Relaxed structures: HfSi

The amount of Nb in HfSi was varied, by putting it in place of one Hf atom in cells of 32, 16 and 8 atoms. In each cell the atoms and the lattice relaxed.

HfSi (Pnma), relaxed in RPBE (GPAW):
{"group": "Pnma", "cell": {"a": 6.953, "b": 3.824, "c": 5.283}, "sites": [["Hf", "4c", 0.1757, 0.25, 0.1262], ["Si", "4c", 0.0432, 0.25, 0.64]]}

HfSi (Pnma), relaxed in r2SCAN+SOC (our DFT code):
{"group": "Pnma", "cell": {"a": 6.862, "b": 3.77, "c": 5.222}, "sites": [["Hf", "4c", 0.1755, 0.25, 0.1259], ["Si", "4c", 0.043, 0.25, 0.6392]]}

Nb substituting for Hf in HfSi (Pnma), 6.25% Nb, relaxed in r2SCAN (our DFT code):
32
Lattice="-6.8565 0 5.2231 6.8475 0 5.2112 0.0045 7.5235 -5.2171" pbc="T T T"
Si -0.292 6.579 -3.332
Hf 2.231 6.585 -1.959
Si 0.296 4.694 -1.884
Hf -1.205 2.82 -0.655
Si -3.131 4.705 -0.718
Hf -1.2 6.583 -0.655
Hf 1.201 0.94 0.656
Si 3.147 2.81 0.729
Hf 1.203 4.704 0.657
Si -3.705 6.595 0.735
Si 3.13 6.588 0.719
Si -0.297 2.825 1.886
Si -0.318 6.598 1.884
Hf -2.222 0.94 1.956
Hf -2.229 4.702 1.96
Hf 4.623 4.703 1.954
Si 0.294 0.94 3.33
Hf -4.632 2.81 3.274
Hf 2.226 2.819 3.258
Si 0.292 4.71 3.333
Hf 2.22 6.594 3.268
Si -3.125 0.94 4.512
Si 3.731 0.94 4.458
Si -3.135 4.699 4.5
Hf -1.204 2.822 4.563
Hf -1.209 6.584 4.562
Hf 1.191 0.94 5.864
Si 3.126 2.816 5.936
Hf 1.198 4.7 5.874
Si -0.322 2.807 7.101
Nb -2.227 0.94 7.166
Si 0.272 0.94 8.544

Nb substituting for Hf in HfSi (Pnma), 6.25% Nb, relaxed in PBE (our DFT code):
32
Lattice="-6.8896 0 5.246 6.8801 0 5.2335 0.0047 7.5635 -5.2398" pbc="T T T"
Si -0.296 6.614 -3.351
Hf 2.24 6.619 -1.966
Si 0.3 4.719 -1.887
Hf -1.211 2.835 -0.659
Si -3.144 4.731 -0.725
Hf -1.205 6.617 -0.659
Hf 1.208 0.945 0.66
Si 3.161 2.823 0.738
Hf 1.209 4.729 0.662
Si -3.724 6.631 0.744
Si 3.143 6.623 0.727
Si -0.3 2.84 1.889
Si -0.322 6.634 1.887
Hf -2.233 0.945 1.963
Hf -2.24 4.727 1.968
Hf 4.645 4.727 1.961
Si 0.297 0.945 3.349
Hf -4.655 2.825 3.29
Hf 2.235 2.835 3.274
Hf 2.23 6.63 3.283
Si 0.295 4.736 3.353
Si -3.138 0.945 4.528
Si 3.752 0.945 4.468
Si -3.149 4.724 4.515
Hf -1.21 2.837 4.58
Hf -1.216 6.619 4.58
Hf 1.196 0.945 5.89
Hf 1.204 4.726 5.901
Si 3.139 2.831 5.967
Si -0.327 2.82 7.126
Nb -2.237 0.945 7.196
Si 0.274 0.945 8.586

Nb substituting for Hf in HfSi (Pnma), 12.5% Nb, relaxed in r2SCAN (our DFT code):
16
Lattice="0.0094 3.7651 -5.2015 0.0094 -3.7651 -5.2015 -6.8226 0 0.0124" pbc="T T T"
Si -0.298 -0.928 -8.522
Nb -2.199 0.941 -8.454
Hf -4.592 -0.941 -7.138
Si -6.526 0.941 -7.073
Si -3.099 -2.824 -5.904
Hf -1.19 -0.942 -5.855
Si -3.095 0.941 -5.935
Hf -1.19 2.824 -5.855
Hf -5.618 -2.824 -4.539
Si -3.68 -0.95 -4.47
Hf -5.616 0.941 -4.534
Si -3.68 2.832 -4.47
Si -0.307 -0.955 -3.32
Hf -2.206 0.941 -3.247
Hf -4.601 -0.942 -1.936
Si -6.533 0.941 -1.873

Nb substituting for Hf in HfSi (Pnma), 12.5% Nb, relaxed in PBE (our DFT code):
16
Lattice="0.0098 3.7851 -5.2242 0.0098 -3.7851 -5.2242 -6.8544 0 0.0129" pbc="T T T"
Si -0.302 -0.932 -8.564
Nb -2.207 0.946 -8.492
Hf -4.614 -0.946 -7.167
Si -6.554 0.946 -7.099
Si -3.107 0.946 -5.969
Si -3.111 -2.839 -5.933
Hf -1.195 -0.947 -5.882
Hf -1.195 2.839 -5.882
Hf -5.644 -2.839 -4.557
Hf -5.642 0.946 -4.552
Si -3.697 -0.955 -4.483
Si -3.697 2.848 -4.483
Si -0.312 -0.961 -3.34
Hf -2.216 0.946 -3.262
Hf -4.624 -0.947 -1.943
Si -6.562 0.946 -1.876

Nb substituting for Hf in HfSi (Pnma), 25% Nb, relaxed in r2SCAN (our DFT code):
8
Lattice="0 3.7545 0 -0.0212 0 5.1814 6.785 0 -0.028" pbc="T T T"
Hf 1.185 0.939 0.641
Si 3.134 2.816 0.712
Si 6.449 2.816 1.847
Nb 4.581 0.939 1.931
Hf 2.192 2.816 3.239
Si 0.259 0.939 3.292
Si 3.682 0.939 4.451
Hf 5.574 2.816 4.5

Nb substituting for Hf in HfSi (Pnma), 25% Nb, relaxed in PBE (our DFT code):
8
Lattice="0 3.7722 0 -0.022 0 5.2043 6.8179 0 -0.029" pbc="T T T"
Hf 1.192 0.943 0.645
Si 3.149 2.829 0.722
Si 6.476 2.829 1.849
Nb 4.603 0.943 1.939
Si 0.261 0.943 3.311
Hf 2.202 2.829 3.254
Si 3.702 0.943 4.463
Hf 5.601 2.829 4.518

Nb substituting for Hf in HfSi (Pnma), 25% Nb, relaxed in RPBE (GPAW):
8
Lattice="0 3.7999 0 -0.0236 0 5.2341 6.8669 0 -0.0311" pbc="T T T"
Hf 1.201 0.95 0.648
Si 3.175 2.85 0.727
Si 6.518 2.85 1.858
Nb 4.636 0.95 1.95
Si 0.26 0.95 3.327
Hf 2.216 2.85 3.272
Si 3.728 0.95 4.488
Hf 5.639 2.85 4.542

Nb substituting for Hf in HfSi (Pnma), 25% Nb, relaxed in r2SCAN+SOC (our DFT code):
8
Lattice="0 3.7537 0 -0.0208 0 5.1764 6.7824 0 -0.0275" pbc="T T T"
Hf 1.185 0.938 0.641
Si 3.132 2.815 0.713
Si 6.449 2.815 1.845
Nb 4.58 0.938 1.929
Hf 2.191 2.815 3.236
Si 0.259 0.938 3.29
Si 3.68 0.938 4.446
Hf 5.572 2.815 4.496
